Relaxed structures: YNbO4

In YNbO4, one Nb atom in 8 was replaced by Pd or Te. All runs used one cell of 48 atoms, in which the atoms and the lattice relaxed.

Pd substituting for Nb in YNbO4 (C2/c), 1 in 8, spin-polarized, relaxed in HSE06 (doubtful: the cells may differ in a second way, such as a distortion that only some of them made, so their differences needn't come from the stated change):
{"group": "C2", "cell": {"a": 15.524, "b": 10.948, "c": 7.685, "beta": 116.6}, "sites": [["Nb", "2a", 0, 0.4164, 0], ["Nb", "4c", 0.1248, 0.7105, 0.37], ["Nb", "4c", 0.1252, 0.21, 0.8762], ["Nb", "4c", 0.2495, 0.4152, 0.7493], ["O", "4c", 0.0051, 0.8472, 0.7456], ["O", "4c", 0.0076, 0.3456, 0.2363], ["O", "4c", 0.0239, 0.107, 0.8258], ["O", "4c", 0.0243, 0.6041, 0.3177], ["O", "4c", 0.0973, 0.0178, 0.5587], ["O", "4c", 0.1015, 0.521, 0.0554], ["O", "4c", 0.1168, 0.779, 0.1351], ["O", "4c", 0.1182, 0.2814, 0.6393], ["O", "4c", 0.1237, 0.7818, 0.6035], ["O", "4c", 0.1348, 0.2796, 0.1141], ["O", "4c", 0.1491, 0.5224, 0.6932], ["O", "4c", 0.1501, 0.0213, 0.1973], ["O", "4c", 0.2262, 0.1044, 0.9302], ["O", "4c", 0.2266, 0.6044, 0.4279], ["O", "4c", 0.2414, 0.8456, 0.013], ["O", "4c", 0.2453, 0.3434, 0.515], ["Pd", "2b", 0, 0.8979, 0.5], ["Y", "2a", 0, 0.9474, 0], ["Y", "2b", 0, 0.4429, 0.5], ["Y", "4c", 0.1233, 0.1811, 0.376], ["Y", "4c", 0.1243, 0.6827, 0.8752], ["Y", "4c", 0.2467, 0.9422, 0.7482]]}

Pd substituting for Nb in YNbO4 (C2/c), 1 in 8, spin-polarized, relaxed in PBEsol (doubtful: the cells may differ in a second way, such as a distortion that only some of them made, so their differences needn't come from the stated change):
{"group": "C2", "cell": {"a": 15.489, "b": 10.88, "c": 7.686, "beta": 116.83}, "sites": [["Nb", "2a", 0, 0.4152, 0], ["Nb", "4c", 0.1248, 0.7112, 0.3695], ["Nb", "4c", 0.1253, 0.2103, 0.8758], ["Nb", "4c", 0.2495, 0.4147, 0.7495], ["O", "4c", 0.0037, 0.8466, 0.7472], ["O", "4c", 0.0071, 0.3446, 0.2381], ["O", "4c", 0.0235, 0.1048, 0.8248], ["O", "4c", 0.024, 0.6024, 0.3181], ["O", "4c", 0.0983, 0.0205, 0.5599], ["O", "4c", 0.1016, 0.5228, 0.0554], ["O", "4c", 0.1177, 0.7801, 0.1335], ["O", "4c", 0.1189, 0.2825, 0.6381], ["O", "4c", 0.1237, 0.7824, 0.6052], ["O", "4c", 0.1336, 0.2802, 0.1148], ["O", "4c", 0.1488, 0.5246, 0.693], ["O", "4c", 0.1499, 0.0233, 0.1974], ["O", "4c", 0.2268, 0.1024, 0.9307], ["O", "4c", 0.2269, 0.6025, 0.4273], ["O", "4c", 0.2423, 0.8446, 0.0116], ["O", "4c", 0.2456, 0.3425, 0.5136], ["Pd", "2b", 0, 0.8974, 0.5], ["Y", "2a", 0, 0.9472, 0], ["Y", "2b", 0, 0.4433, 0.5], ["Y", "4c", 0.1233, 0.1807, 0.3765], ["Y", "4c", 0.124, 0.6827, 0.8748], ["Y", "4c", 0.2473, 0.9423, 0.7486]]}

Pd substituting for Nb in YNbO4 (C2/c), 1 in 8, spin-polarized, relaxed in r2SCAN (doubtful: the cells may differ in a second way, such as a distortion that only some of them made, so their differences needn't come from the stated change):
{"group": "C2", "cell": {"a": 15.602, "b": 10.956, "c": 7.697, "beta": 116.66}, "sites": [["Nb", "2a", 0, 0.4173, 0], ["Nb", "4c", 0.1247, 0.7095, 0.3697], ["Nb", "4c", 0.1253, 0.2088, 0.876], ["Nb", "4c", 0.2495, 0.4163, 0.7493], ["O", "4c", 0.0054, 0.8468, 0.7475], ["O", "4c", 0.0082, 0.3456, 0.2368], ["O", "4c", 0.0234, 0.1059, 0.8247], ["O", "4c", 0.0239, 0.6029, 0.317], ["O", "4c", 0.098, 0.0197, 0.5597], ["O", "4c", 0.1019, 0.5222, 0.0564], ["O", "4c", 0.1167, 0.779, 0.1347], ["O", "4c", 0.1178, 0.2817, 0.639], ["O", "4c", 0.1243, 0.782, 0.6041], ["O", "4c", 0.1352, 0.2794, 0.1144], ["O", "4c", 0.1487, 0.5239, 0.6922], ["O", "4c", 0.1497, 0.0225, 0.1965], ["O", "4c", 0.2268, 0.1031, 0.9309], ["O", "4c", 0.227, 0.6032, 0.4286], ["O", "4c", 0.241, 0.8455, 0.0126], ["O", "4c", 0.2448, 0.3433, 0.5145], ["Pd", "2b", 0, 0.8983, 0.5], ["Y", "2a", 0, 0.9469, 0], ["Y", "2b", 0, 0.4427, 0.5], ["Y", "4c", 0.1233, 0.1814, 0.3761], ["Y", "4c", 0.1242, 0.6832, 0.8751], ["Y", "4c", 0.2469, 0.9419, 0.7482]]}

Pd substituting for Nb in YNbO4 (C2/c), 1 in 8, spin-polarized, relaxed in r2SCAN+D3(BJ) (doubtful: the cells may differ in a second way, such as a distortion that only some of them made, so their differences needn't come from the stated change):
{"group": "C2", "cell": {"a": 15.564, "b": 10.908, "c": 7.68, "beta": 116.69}, "sites": [["Nb", "2a", 0, 0.4174, 0], ["Nb", "4c", 0.1247, 0.7093, 0.3697], ["Nb", "4c", 0.1252, 0.2088, 0.8759], ["Nb", "4c", 0.2495, 0.4163, 0.7493], ["O", "4c", 0.0052, 0.8467, 0.7475], ["O", "4c", 0.0079, 0.3454, 0.2369], ["O", "4c", 0.0233, 0.1053, 0.8244], ["O", "4c", 0.0238, 0.6022, 0.3167], ["O", "4c", 0.098, 0.0204, 0.5601], ["O", "4c", 0.102, 0.5229, 0.057], ["O", "4c", 0.117, 0.7793, 0.1347], ["O", "4c", 0.1181, 0.2819, 0.6388], ["O", "4c", 0.1243, 0.782, 0.6043], ["O", "4c", 0.1349, 0.2797, 0.1145], ["O", "4c", 0.1486, 0.5246, 0.6919], ["O", "4c", 0.1497, 0.0232, 0.1961], ["O", "4c", 0.2268, 0.1024, 0.9314], ["O", "4c", 0.2271, 0.6024, 0.4291], ["O", "4c", 0.2414, 0.8452, 0.0125], ["O", "4c", 0.2449, 0.343, 0.5143], ["Pd", "2b", 0, 0.8985, 0.5], ["Y", "2a", 0, 0.9468, 0], ["Y", "2b", 0, 0.4428, 0.5], ["Y", "4c", 0.1233, 0.1814, 0.3761], ["Y", "4c", 0.1243, 0.6831, 0.8751], ["Y", "4c", 0.2469, 0.9418, 0.7482]]}

Te substituting for Nb in YNbO4 (C2/c), 1 in 8, spin-polarized, relaxed in HSE06:
{"group": "C2", "cell": {"a": 15.721, "b": 10.989, "c": 7.648, "beta": 116.57}, "sites": [["Nb", "2a", 0, 0.4178, 0], ["Nb", "4c", 0.1254, 0.2074, 0.8744], ["Nb", "4c", 0.1269, 0.7052, 0.3748], ["Nb", "4c", 0.2498, 0.9176, 0.2499], ["O", "4c", 0.0098, 0.3465, 0.2369], ["O", "4c", 0.0105, 0.8458, 0.7496], ["O", "4c", 0.0234, 0.1057, 0.8194], ["O", "4c", 0.024, 0.6052, 0.32], ["O", "4c", 0.101, 0.5219, 0.0563], ["O", "4c", 0.1017, 0.023, 0.5586], ["O", "4c", 0.1151, 0.2799, 0.6386], ["O", "4c", 0.1184, 0.7799, 0.1416], ["O", "4c", 0.1333, 0.2806, 0.1096], ["O", "4c", 0.1395, 0.7762, 0.6143], ["O", "4c", 0.1487, 0.5204, 0.6945], ["O", "4c", 0.1491, 0.0218, 0.1941], ["O", "4c", 0.2263, 0.1034, 0.9312], ["O", "4c", 0.2279, 0.6023, 0.4304], ["O", "4c", 0.2392, 0.3452, 0.5132], ["O", "4c", 0.2417, 0.8445, 0.0146], ["Te", "2b", 0, 0.9145, 0.5], ["Y", "2a", 0, 0.9452, 0], ["Y", "2b", 0, 0.4421, 0.5], ["Y", "4c", 0.1242, 0.1845, 0.3737], ["Y", "4c", 0.1257, 0.6826, 0.8763], ["Y", "4c", 0.2489, 0.4404, 0.2485]]}

Te substituting for Nb in YNbO4 (C2/c), 1 in 8, spin-polarized, relaxed in PBEsol:
{"group": "C2", "cell": {"a": 15.649, "b": 10.921, "c": 7.65, "beta": 116.75}, "sites": [["Nb", "2a", 0, 0.416, 0], ["Nb", "4c", 0.1253, 0.2079, 0.8738], ["Nb", "4c", 0.1259, 0.7071, 0.3735], ["Nb", "4c", 0.25, 0.9165, 0.2499], ["O", "4c", 0.0073, 0.8425, 0.749], ["O", "4c", 0.0088, 0.3446, 0.2384], ["O", "4c", 0.023, 0.1031, 0.8185], ["O", "4c", 0.0237, 0.6025, 0.3197], ["O", "4c", 0.1011, 0.5232, 0.0562], ["O", "4c", 0.1036, 0.0269, 0.5614], ["O", "4c", 0.1169, 0.2818, 0.6377], ["O", "4c", 0.1192, 0.7807, 0.1387], ["O", "4c", 0.1324, 0.281, 0.1104], ["O", "4c", 0.1355, 0.7792, 0.6137], ["O", "4c", 0.1484, 0.5226, 0.694], ["O", "4c", 0.1487, 0.0234, 0.1938], ["O", "4c", 0.2271, 0.1019, 0.9324], ["O", "4c", 0.2275, 0.6011, 0.4304], ["O", "4c", 0.2412, 0.3439, 0.5121], ["O", "4c", 0.2423, 0.8439, 0.0125], ["Te", "2b", 0, 0.9146, 0.5], ["Y", "2a", 0, 0.945, 0], ["Y", "2b", 0, 0.4424, 0.5], ["Y", "4c", 0.1247, 0.1837, 0.374], ["Y", "4c", 0.1253, 0.6821, 0.8758], ["Y", "4c", 0.2487, 0.4414, 0.2483]]}

Te substituting for Nb in YNbO4 (C2/c), 1 in 8, spin-polarized, relaxed in r2SCAN:
{"group": "C2", "cell": {"a": 15.804, "b": 11.0, "c": 7.651, "beta": 116.6}, "sites": [["Nb", "2a", 0, 0.4192, 0], ["Nb", "4c", 0.1254, 0.206, 0.8744], ["Nb", "4c", 0.1266, 0.7039, 0.3743], ["Nb", "4c", 0.2498, 0.9189, 0.2498], ["O", "4c", 0.0104, 0.3464, 0.2372], ["O", "4c", 0.0107, 0.8451, 0.7499], ["O", "4c", 0.0228, 0.1046, 0.8186], ["O", "4c", 0.0234, 0.6037, 0.3187], ["O", "4c", 0.1016, 0.5232, 0.0577], ["O", "4c", 0.1022, 0.0245, 0.5599], ["O", "4c", 0.1146, 0.2801, 0.6383], ["O", "4c", 0.1178, 0.7801, 0.141], ["O", "4c", 0.134, 0.2807, 0.1099], ["O", "4c", 0.1395, 0.7764, 0.6142], ["O", "4c", 0.1482, 0.5217, 0.6933], ["O", "4c", 0.1485, 0.0231, 0.193], ["O", "4c", 0.2269, 0.1021, 0.9324], ["O", "4c", 0.2284, 0.6012, 0.4314], ["O", "4c", 0.2388, 0.3451, 0.5129], ["O", "4c", 0.2409, 0.8445, 0.014], ["Te", "2b", 0, 0.9157, 0.5], ["Y", "2a", 0, 0.9447, 0], ["Y", "2b", 0, 0.4418, 0.5], ["Y", "4c", 0.1243, 0.1848, 0.3737], ["Y", "4c", 0.1256, 0.6829, 0.8762], ["Y", "4c", 0.249, 0.4402, 0.2485]]}

Te substituting for Nb in YNbO4 (C2/c), 1 in 8, spin-polarized, relaxed in r2SCAN+D3(BJ):
{"group": "C2", "cell": {"a": 15.751, "b": 10.952, "c": 7.638, "beta": 116.63}, "sites": [["Nb", "2a", 0, 0.4189, 0], ["Nb", "4c", 0.1254, 0.2062, 0.8744], ["Nb", "4c", 0.1266, 0.7042, 0.3742], ["Nb", "4c", 0.2498, 0.9187, 0.2498], ["O", "4c", 0.0099, 0.3461, 0.2373], ["O", "4c", 0.0101, 0.8448, 0.7498], ["O", "4c", 0.0227, 0.104, 0.8183], ["O", "4c", 0.0233, 0.6031, 0.3185], ["O", "4c", 0.1017, 0.5239, 0.0582], ["O", "4c", 0.1021, 0.0249, 0.5604], ["O", "4c", 0.1151, 0.2804, 0.6382], ["O", "4c", 0.1182, 0.7804, 0.1406], ["O", "4c", 0.1335, 0.281, 0.1101], ["O", "4c", 0.139, 0.7767, 0.6145], ["O", "4c", 0.1481, 0.5223, 0.693], ["O", "4c", 0.1485, 0.0238, 0.1926], ["O", "4c", 0.2269, 0.1015, 0.9327], ["O", "4c", 0.2285, 0.6007, 0.4317], ["O", "4c", 0.2394, 0.3448, 0.5129], ["O", "4c", 0.2414, 0.8442, 0.0139], ["Te", "2b", 0, 0.9152, 0.5], ["Y", "2a", 0, 0.9448, 0], ["Y", "2b", 0, 0.4419, 0.5], ["Y", "4c", 0.1243, 0.1846, 0.3737], ["Y", "4c", 0.1256, 0.6828, 0.8762], ["Y", "4c", 0.249, 0.4404, 0.2485]]}
